Crystal record: Pb2HfTiN4 (Pmc21)

This crystal was modelled from SnGeN2 (Ima2) by replacing Sn by Pb, then replacing Ge by Ti, then making a 2 + 2 superlattice of Ti and Hf (010) planes.

The DFT code relaxed the cell in PBEsol, with the DFT code's soft PAW datasets, plane waves to 420 eV, Gaussian smearing of 0.02 eV. That geometry also served for the hybrid PBEsol0. A copy was also relaxed with the machine-learned potential PET-OMat-S.

Computing times, on virtual CPUs of a shared Intel Xeon (Granite Rapids) server
Method | k-points | One run
PBEsol | 5×4×3 | 3.5 min on 1 CPU
r2SCAN | 5×4×3 | 98 s on 1 CPU
PBEsol0 | 3×3×2 | 8.1 min on 1 CPU
PET-OMat-S | n/a | under 1 s on 1 CPU
One run is the wall time to compute the 16-atom cell from scratch, at fixed geometry with those k-points, plus any analysis of its bands, orbitals and charges, which differs between methods.

The PBEsol0 k-mesh misses a band edge, which was reached by a step of 0.18 eV along the PBEsol bands. Spin-orbit coupling is left out of the properties listed below, though the crystal holds Pb. In PBEsol, the conduction edge lies off the points of symmetry and was only roughly located, which at times puts the electron mass 10% or more off.

Property | PBEsol | PBEsol0 | PET-OMat-S
Band gap (eV) | 1.93 | 3.34 | n/a
Formation energy (eV/atom) | −0.684 | n/a | −0.696
Volume per atom (Å³) | 16.66 | n/a | 17.30
Bulk modulus (GPa) | 82 | n/a | 76
Harmonic-mean electron mass (m_e) | 0.486 | n/a | n/a

In PBEsol the gap is indirect; the valence edge is mainly N p and Pb s; the conduction edge is mainly Pb p and Ti d.

At 0 K, PBEsol finds no imaginary vibration at the zone centre.

The crystal is orthorhombic (Pmc21). Its primitive cell in POSCAR format:
Pb2HfTiN4
1.0
5.3931 0 0
0 6.0273 0
0 0 8.1992
N Hf Ti Pb
8 2 2 4
Direct
0.8774 0.25 0.139
0.4107 0.75 0.6502
0.3774 0.25 0.361
0.9107 0.75 0.8498
0.3953 0.5064 0.9898
0.8953 0.9936 0.5102
0.3953 0.9936 0.9898
0.8953 0.5064 0.5102
0.2535 0.25 0.1268
0.7535 0.25 0.3732
0.7649 0.75 0.6376
0.2649 0.75 0.8624
0.7048 0.75 0.0999
0.1981 0.25 0.6189
0.2048 0.75 0.4001
0.6981 0.25 0.8811